Relaxed structures: MgSc3N

One point defect at a time was put into MgSc3N: Sc vacancy (site 1 of 6); Sc vacancy (site 2 of 6); Sc vacancy (site 3 of 6). The perfect cell has 30 atoms. Its lattice was held, and the atoms relaxed.

A neutral Sc vacancy (site 1 of 6) in MgSc3N (P1), 30-atom cell, relaxed in r2SCAN:
29
Lattice="0.4133 3.217 -5.5798 -0.413 6.434 5.5798 10.5999 -1.6082 0.038" pbc="T T T"
N 1.48 3.158 -3.637
Sc 5.494 3.207 -3.372
Sc 10.767 3.182 -2.767
Mg 8.043 1.594 -2.181
Mg 7.965 4.853 -2.239
Sc 2.584 3.189 -1.714
Sc 2.489 6.418 -1.656
N 1.399 4.716 -0.902
N 1.422 8.137 -0.888
N 1.321 1.61 -0.844
Mg 5.221 1.61 -0.522
Mg 5.171 4.834 -0.538
Mg 5.211 8.042 -0.536
Sc 0.028 0.006 -0.004
Sc 0.013 3.217 -0.015
Sc 7.833 -0.002 0.594
Sc 7.716 3.247 0.585
Sc 7.719 6.446 0.572
Sc 2.314 1.619 1.144
Sc 2.247 4.878 1.085
Sc 2.28 7.98 1.084
N 1.024 3.271 1.999
N 1.15 6.435 2.104
Sc 5.018 3.228 2.219
Sc 5.085 6.429 2.199
Sc 10.379 6.384 2.824
Sc -0.197 4.885 2.854
Mg 7.615 4.824 3.393
Sc 2.225 6.465 3.938

A neutral Sc vacancy (site 1 of 6) in MgSc3N (P1), 30-atom cell, relaxed in PBEsol:
29
Lattice="0.4282 3.1919 -5.513 -0.4283 6.3841 5.5132 10.5249 -1.5961 0.0034" pbc="T T T"
N 1.476 3.141 -3.582
Sc 5.461 3.181 -3.355
Sc 10.716 3.158 -2.752
Mg 7.926 4.811 -2.272
Mg 7.993 1.583 -2.212
Sc 2.573 3.162 -1.682
Sc 2.478 6.369 -1.624
N 1.38 4.684 -0.881
N 1.404 8.073 -0.869
N 1.303 1.599 -0.823
Mg 5.129 4.794 -0.559
Mg 5.163 7.976 -0.556
Mg 5.178 1.598 -0.542
Sc 0.032 0.005 -0.003
Sc 0.019 3.194 -0.008
Sc 7.765 -0.004 0.536
Sc 7.673 3.213 0.529
Sc 7.668 6.395 0.515
Sc 2.302 1.605 1.145
Sc 2.234 4.839 1.083
Sc 2.264 7.919 1.084
N 1.01 3.238 1.98
N 1.129 6.386 2.08
Sc 5.038 6.38 2.147
Sc 4.98 3.2 2.166
Sc -0.199 4.849 2.82
Sc 10.305 6.338 2.767
Mg 7.543 4.786 3.3
Sc 2.194 6.419 3.902

A neutral Sc vacancy (site 2 of 6) in MgSc3N (P1), 30-atom cell, relaxed in r2SCAN:
29
Lattice="0.4133 3.217 -5.5798 -0.413 6.434 5.5798 10.5999 -1.6082 0.038" pbc="T T T"
N 1.557 3.177 -3.659
Sc 5.564 3.235 -3.28
Sc 10.794 3.196 -2.826
Mg 8.055 4.834 -2.16
Mg 8.051 1.601 -2.146
Sc 2.558 3.184 -1.696
Sc 2.54 6.456 -1.693
N 1.325 4.815 -0.885
N 1.214 1.718 -0.817
N 1.187 7.927 -0.811
Mg 5.199 1.612 -0.508
Mg 5.169 4.844 -0.492
Mg 5.179 8.044 -0.5
Sc 10.546 4.779 0.004
Sc 10.58 1.627 0.054
Sc 7.76 -0.014 0.604
Sc 7.774 3.216 0.627
Sc 7.743 6.444 0.636
Sc 2.363 1.639 1.081
Sc 2.331 4.849 1.107
Sc 2.316 7.985 1.061
N 1.024 6.44 1.824
N 1.103 3.245 1.977
Sc 5.106 3.209 2.234
Sc 5.037 6.458 2.289
Sc -0.179 4.888 2.776
Sc -0.15 7.994 2.781
Mg 7.637 4.831 3.413
Sc -0.313 6.453 5.515

A neutral Sc vacancy (site 2 of 6) in MgSc3N (P1), 30-atom cell, relaxed in PBEsol:
29
Lattice="0.4282 3.1919 -5.513 -0.4283 6.3841 5.5132 10.5249 -1.5961 0.0034" pbc="T T T"
N 1.552 3.154 -3.597
Sc 5.538 3.209 -3.261
Sc 10.737 3.175 -2.805
Mg 8.014 1.584 -2.192
Mg 8.02 4.796 -2.208
Sc 2.539 3.169 -1.652
Sc 2.523 6.396 -1.647
N 1.209 1.7 -0.788
N 1.309 4.778 -0.85
N 1.186 7.872 -0.783
Mg 5.136 1.583 -0.536
Mg 5.121 4.807 -0.524
Mg 5.122 7.991 -0.537
Sc 0.104 0.016 -0.046
Sc 10.507 1.62 0.034
Sc 10.47 4.742 -0.019
Sc 7.69 -0.016 0.536
Sc 7.71 3.187 0.547
Sc 7.693 6.395 0.551
Sc 2.343 1.628 1.096
Sc 2.315 4.815 1.113
Sc 2.302 7.919 1.074
N 1.005 6.387 1.83
N 1.08 3.222 1.967
Sc 5.065 3.181 2.171
Sc 5.022 6.406 2.206
Sc -0.179 4.848 2.765
Sc -0.156 7.937 2.764
Mg 7.579 4.795 3.298

A neutral Sc vacancy (site 3 of 6) in MgSc3N (P1), 30-atom cell, relaxed in r2SCAN:
29
Lattice="0.4133 3.217 -5.5798 -0.413 6.434 5.5798 10.5999 -1.6082 0.038" pbc="T T T"
N 1.489 3.206 -3.636
Sc 5.529 3.116 -3.376
Sc 10.781 3.22 -2.798
Mg 8.056 1.641 -2.093
Mg 8.005 4.854 -2.107
Sc 2.558 3.208 -1.707
Sc 2.562 6.434 -1.719
N 1.304 1.594 -0.872
N 1.318 4.821 -0.874
N 1.299 8.044 -0.869
Mg 5.189 4.832 -0.614
Mg 5.192 8.093 -0.641
Mg 5.193 1.608 -0.537
Sc 0.008 3.212 0.001
Sc 0.004 6.434 -0.004
Sc 10.583 8.033 0.046
Sc 7.806 3.231 0.646
Sc 7.793 0.018 0.661
Sc 7.531 6.436 0.772
Sc 2.359 1.592 1.092
Sc 2.349 4.807 1.096
Sc 2.348 8.056 1.094
N 1.097 3.208 1.943
N 1.146 6.435 1.947
Sc 5.113 3.323 2.19
Sc 10.376 3.209 2.765
Sc 10.365 6.423 2.789
Mg 7.631 4.772 3.525
Sc 2.147 6.429 3.885

A neutral Sc vacancy (site 3 of 6) in MgSc3N (P1), 30-atom cell, relaxed in PBEsol:
29
Lattice="0.4282 3.1919 -5.513 -0.4283 6.3841 5.5132 10.5249 -1.5961 0.0034" pbc="T T T"
N 1.492 3.182 -3.587
Sc 5.506 3.097 -3.367
Sc 10.726 3.196 -2.788
Mg 8.008 1.62 -2.114
Mg 7.964 4.814 -2.132
Sc 2.541 3.186 -1.672
Sc 2.544 6.384 -1.686
N 1.29 1.584 -0.852
N 1.305 4.784 -0.851
N 1.288 7.984 -0.849
Mg 5.149 1.587 -0.565
Mg 5.14 4.794 -0.645
Sc 0.009 3.187 0.002
Sc 0.007 6.388 0.001
Sc 10.514 7.971 0.015
Sc 7.736 0.016 0.615
Sc 7.746 3.204 0.592
Sc 7.48 6.382 0.715
Sc 2.341 1.581 1.09
Sc 2.33 4.775 1.094
Sc 2.332 7.99 1.091
N 1.081 3.187 1.924
N 1.117 6.385 1.928
Sc 5.075 3.283 2.126
Sc 10.301 3.185 2.71
Sc 10.292 6.374 2.726
Mg 7.566 4.74 3.434
Sc 2.111 6.381 3.851
Mg 4.727 4.842 4.841
